Relaxed structures: Y5Rh2Pt

One point defect at a time was put into Y5Rh2Pt: Rh vacancy; Pt-on-Rh antisite; Y interstitial. The perfect cell has 32 atoms. Its lattice was held, and the atoms relaxed.

Y5Rh2Pt (Fmmm), relaxed in r2SCAN+rVV10:
{"group": "Fmmm", "cell": {"a": 10.415, "b": 10.415, "c": 13.842}, "sites": [["Pt", "8f", 0.25, 0.25, 0.25], ["Rh", "8g", 0.1306, 0, 0], ["Rh", "8h", 0, 0.1308, 0.5], ["Y", "8e", 0.25, 0.25, 0], ["Y", "16m", 0, 0.1712, 0.1426], ["Y", "16n", 0.1712, 0, 0.3574]]}

A neutral Rh vacancy in Y5Rh2Pt (Fmmm), 32-atom cell, relaxed in r2SCAN:
{"group": "Amm2", "cell": {"a": 10.459, "b": 13.899, "c": 10.459}, "sites": [["Pt", "8f", 0.2575, 0.2472, 0.5021], ["Rh", "2a", 0, 0, 0.117], ["Rh", "2a", 0, 0, 0.3826], ["Rh", "2b", 0.5, 0, 0.8504], ["Rh", "4c", 0.1323, 0, 0.7515], ["Rh", "4c", 0.3706, 0, 0.2552], ["Y", "4c", 0.25, 0, 0.5013], ["Y", "4c", 0.2504, 0, 0.9986], ["Y", "4d", 0, 0.1412, 0.5813], ["Y", "4d", 0, 0.1432, 0.9223], ["Y", "4e", 0.5, 0.1402, 0.0769], ["Y", "4e", 0.5, 0.1473, 0.4171], ["Y", "8f", 0.1714, 0.1417, 0.2507], ["Y", "8f", 0.3283, 0.1436, 0.7529]]}

A neutral Rh vacancy in Y5Rh2Pt (Fmmm), 32-atom cell, relaxed in PBEsol:
{"group": "Amm2", "cell": {"a": 10.355, "b": 13.699, "c": 10.354}, "sites": [["Pt", "8f", 0.2569, 0.2475, 0.5016], ["Rh", "2a", 0, 0, 0.1168], ["Rh", "2a", 0, 0, 0.3838], ["Rh", "2b", 0.5, 0, 0.8538], ["Rh", "4c", 0.1332, 0, 0.7512], ["Rh", "4c", 0.3694, 0, 0.2547], ["Y", "4c", 0.2497, 0, 0.5013], ["Y", "4c", 0.25, 0, 0.9988], ["Y", "4d", 0, 0.1415, 0.5821], ["Y", "4d", 0, 0.1431, 0.9212], ["Y", "4e", 0.5, 0.14, 0.0772], ["Y", "4e", 0.5, 0.1465, 0.4166], ["Y", "8f", 0.1705, 0.1418, 0.2508], ["Y", "8f", 0.329, 0.1439, 0.7528]]}

A neutral Rh vacancy in Y5Rh2Pt (Fmmm), 32-atom cell, relaxed in r2SCAN+rVV10:
{"group": "Amm2", "cell": {"a": 10.415, "b": 13.842, "c": 10.415}, "sites": [["Pt", "8f", 0.2571, 0.2474, 0.5024], ["Rh", "2a", 0, 0, 0.117], ["Rh", "2a", 0, 0, 0.383], ["Rh", "2b", 0.5, 0, 0.8453], ["Rh", "4c", 0.1321, 0, 0.7518], ["Rh", "4c", 0.3706, 0, 0.2551], ["Y", "4c", 0.2506, 0, 0.5023], ["Y", "4c", 0.2508, 0, 0.9983], ["Y", "4d", 0, 0.1415, 0.5815], ["Y", "4d", 0, 0.1436, 0.9223], ["Y", "4e", 0.5, 0.1403, 0.077], ["Y", "4e", 0.5, 0.1474, 0.4175], ["Y", "8f", 0.1712, 0.1418, 0.2509], ["Y", "8f", 0.3284, 0.1443, 0.7528]]}

A neutral Pt-on-Rh antisite in Y5Rh2Pt (Fmmm), 32-atom cell, relaxed in r2SCAN:
{"group": "Amm2", "cell": {"a": 10.459, "b": 13.899, "c": 10.459}, "sites": [["Pt", "2b", 0.5, 0, 0.6207], ["Pt", "8f", 0.2496, 0.25, 0.9994], ["Rh", "2a", 0, 0, 0.1197], ["Rh", "2a", 0, 0, 0.381], ["Rh", "2b", 0.5, 0, 0.8841], ["Rh", "4c", 0.1307, 0, 0.7499], ["Rh", "4c", 0.3691, 0, 0.2489], ["Y", "4c", 0.2491, 0, 0.4997], ["Y", "4c", 0.2496, 0, 0.0004], ["Y", "4d", 0, 0.1422, 0.9214], ["Y", "4d", 0, 0.1425, 0.579], ["Y", "4e", 0.5, 0.1431, 0.4176], ["Y", "4e", 0.5, 0.1434, 0.0786], ["Y", "8f", 0.1709, 0.1423, 0.2499], ["Y", "8f", 0.3281, 0.143, 0.7516]]}

A neutral Pt-on-Rh antisite in Y5Rh2Pt (Fmmm), 32-atom cell, relaxed in PBEsol:
{"group": "Amm2", "cell": {"a": 10.355, "b": 13.699, "c": 10.354}, "sites": [["Pt", "2b", 0.5, 0, 0.6203], ["Pt", "8f", 0.2496, 0.25, 0.4995], ["Rh", "2a", 0, 0, 0.1186], ["Rh", "2a", 0, 0, 0.3815], ["Rh", "2b", 0.5, 0, 0.8845], ["Rh", "4c", 0.1316, 0, 0.7498], ["Rh", "4c", 0.3683, 0, 0.2492], ["Y", "4c", 0.2489, 0, 0.4995], ["Y", "4c", 0.2497, 0, 0.0004], ["Y", "4d", 0, 0.1423, 0.9203], ["Y", "4d", 0, 0.1425, 0.5798], ["Y", "4e", 0.5, 0.1432, 0.4171], ["Y", "4e", 0.5, 0.1434, 0.0797], ["Y", "8f", 0.17, 0.1423, 0.2497], ["Y", "8f", 0.3288, 0.1431, 0.7518]]}

A neutral Pt-on-Rh antisite in Y5Rh2Pt (Fmmm), 32-atom cell, relaxed in r2SCAN+rVV10:
{"group": "Amm2", "cell": {"a": 10.415, "b": 13.842, "c": 10.415}, "sites": [["Pt", "2b", 0.5, 0, 0.6209], ["Pt", "8f", 0.2497, 0.2499, 0.4995], ["Rh", "2a", 0, 0, 0.1195], ["Rh", "2a", 0, 0, 0.381], ["Rh", "2b", 0.5, 0, 0.8843], ["Rh", "4c", 0.1308, 0, 0.7499], ["Rh", "4c", 0.369, 0, 0.2488], ["Y", "4c", 0.2491, 0, 0.4996], ["Y", "4c", 0.2496, 0, 0.0003], ["Y", "4d", 0, 0.1426, 0.921], ["Y", "4d", 0, 0.1428, 0.5792], ["Y", "4e", 0.5, 0.1434, 0.4175], ["Y", "4e", 0.5, 0.1438, 0.0789], ["Y", "8f", 0.1706, 0.1427, 0.2498], ["Y", "8f", 0.3284, 0.1434, 0.7516]]}

A neutral Y interstitial in Y5Rh2Pt (Fmmm), 32-atom cell, relaxed in r2SCAN:
33
Lattice="3.6978 3.6978 -6.9496 3.6978 3.6978 6.9496 7.3957 -7.3957 0" pbc="T T T"
Y 7.496 0.105 -6.409
Y 9.939 -1.296 -4.982
Y 4.821 1.375 -5.024
Pt 11.037 -3.634 -3.489
Pt 7.494 0.056 -3.413
Y 8.587 -2.412 -1.989
Y 12.016 -1.211 -1.998
Y 5.102 -1.104 -2.041
Y 2.635 1.404 -1.995
Y 6.225 2.446 -2.027
Y 9.891 1.35 -1.902
Rh 8.2 -4.692 -0.227
Y 11.064 -3.621 -0.07
Y 7.44 0.072 -0.062
Rh 4.76 1.096 -0.082
Rh 6.329 -2.548 -0.018
Rh 12.112 1.059 0.034
Rh 8.431 2.803 0.01
Rh 6.306 4.675 -0.004
Rh 10.09 -0.973 0.068
Rh 2.906 -0.9 0.091
Y 2.167 1.219 1.677
Y 8.383 -2.357 1.868
Y 12.503 -1.008 1.889
Y 9.85 1.235 1.943
Y 6.291 2.478 1.89
Y 4.921 -0.909 2.141
Pt 7.493 0.076 3.285
Y 11.046 -3.572 3.355
Pt 3.293 1.275 4.136
Y 9.587 -0.991 5.019
Y 5.678 1.181 5.148
Y 3.663 3.622 6.652

A neutral Y interstitial in Y5Rh2Pt (Fmmm), 32-atom cell, relaxed in PBEsol (doubtful: a reported test of magnetic order or of stability may not show what is said of it):
33
Lattice="3.6607 3.6607 -6.8495 3.6607 3.6607 6.8495 7.3218 -7.3218 0" pbc="T T T"
Y 7.421 0.097 -6.355
Y 9.832 -1.281 -4.923
Y 4.791 1.38 -4.947
Pt 10.947 -3.589 -3.436
Pt 7.41 0.049 -3.379
Y 8.503 -2.369 -1.959
Y 11.886 -1.171 -1.978
Y 5.047 -1.098 -1.995
Y 2.612 1.38 -1.978
Y 6.169 2.388 -1.978
Y 9.768 1.331 -1.871
Rh 8.117 -4.625 -0.247
Y 10.967 -3.579 -0.08
Rh 4.704 1.091 -0.053
Rh 6.269 -2.53 -0.007
Y 7.359 0.062 -0.006
Rh 11.98 1.044 0.022
Rh 8.348 2.773 0.018
Rh 6.26 4.634 -0.01
Rh 9.986 -0.966 0.093
Rh 2.868 -0.889 0.081
Y 2.135 1.229 1.634
Y 8.315 -2.363 1.862
Y 12.391 -0.998 1.867
Y 9.768 1.235 1.931
Y 6.239 2.47 1.878
Y 4.85 -0.906 2.119
Pt 7.418 0.068 3.231
Y 10.96 -3.549 3.296
Pt 3.229 1.244 4.075
Y 9.498 -0.987 4.922
Y 5.603 1.163 5.065
Y 3.623 3.595 6.534

A neutral Y interstitial in Y5Rh2Pt (Fmmm), 32-atom cell, relaxed in r2SCAN+rVV10:
33
Lattice="3.6823 3.6823 -6.9208 3.6823 3.6823 6.9208 7.3646 -7.3646 0" pbc="T T T"
Y 7.463 0.1 -6.394
Y 9.895 -1.284 -4.957
Y 4.801 1.361 -5.001
Pt 11.001 -3.62 -3.472
Pt 7.468 0.056 -3.406
Y 8.551 -2.399 -1.982
Y 11.959 -1.196 -1.992
Y 5.084 -1.095 -2.041
Y 2.624 1.39 -1.993
Y 6.192 2.429 -2.025
Y 9.85 1.345 -1.894
Rh 8.165 -4.669 -0.228
Y 11.014 -3.609 -0.077
Y 7.412 0.073 -0.051
Rh 4.742 1.09 -0.076
Rh 6.299 -2.533 -0.019
Rh 12.067 1.053 0.031
Rh 8.387 2.797 0.003
Rh 6.272 4.656 -0.007
Rh 10.05 -0.974 0.084
Rh 2.899 -0.897 0.091
Y 2.158 1.213 1.673
Y 8.343 -2.355 1.869
Y 12.451 -1.001 1.89
Y 9.814 1.234 1.938
Y 6.259 2.469 1.891
Y 4.895 -0.913 2.142
Y 10.998 -3.55 3.334
Pt 7.462 0.074 3.267
Pt 3.276 1.273 4.129
Y 9.553 -0.984 4.988
Y 5.66 1.18 5.122
Y 3.651 3.604 6.625
